Na5Cl4Br (I4/mmm)

This crystal was derived from Ag5Cl4Br (I4/mmm; itself made from AgCl by substitution) by replacing Ag by Na.

How was it computed?
We optimised the atoms and lattice with plane-wave PBEsol, keeping the symmetry. We then ran the hybrid PBEsol0 on the result. For comparison we relaxed it with the machine-learned potential PET-OMat-S and r2SCAN.

The formation energy's elemental references include the Br2 molecule.

Where are the atoms?
{"space_group": "I4/mmm (No. 139)", "abc_angstrom": [4.016, 4.016, 28.327], "angles": [90, 90, 90], "sites": [["Cl", "4e", 0, 0, 0.1018], ["Cl", "4e", 0, 0, 0.2989], ["Br", "2b", 0, 0, 0.5], ["Na", "2a", 0, 0, 0], ["Na", "4e", 0, 0, 0.3965], ["Na", "4e", 0, 0, 0.2004]]}

What is known of its stability?
At 0 K, PBEsol finds no imaginary vibration at the zone centre.

What does the calculation predict?
Property | Method and value
Band gap (eV) | PBEsol gives 4.64, PBEsol0 gives 6.65, r2SCAN gives 5.56
Formation energy (eV/atom) | PBEsol gives −1.811, PET-OMat-S gives −1.896, r2SCAN gives −2.050
Volume per atom (Å³) | PBEsol gives 22.85, PET-OMat-S gives 24.06, r2SCAN gives 22.95
Mean static permittivity | PBEsol gives 6.4
Bulk modulus (GPa) | PBEsol gives 25, PET-OMat-S gives 22
Harmonic-mean electron mass (m_e) | PBEsol gives 0.372, r2SCAN gives 0.389
Mean electronic permittivity | PBEsol gives 2.64

In PBEsol the gap is direct; the valence edge is mainly Br p and Cl p; the conduction edge is mainly Na s.

Computing times, on virtual CPUs of a shared Intel Xeon (Granite Rapids) server
Method | k-points | One run
PBEsol | 7×7×7 | 67 s on 1 CPU
r2SCAN | 7×7×7 | 26 s on 1 CPU
PBEsol0 | 4×4×4 | 4.4 min on 2 CPUs
PET-OMat-S | n/a | under 1 s on 1 CPU
One run is the wall time to compute the 10-atom cell from scratch, at fixed geometry with those k-points, plus any analysis of its bands, orbitals and charges, which differs between methods.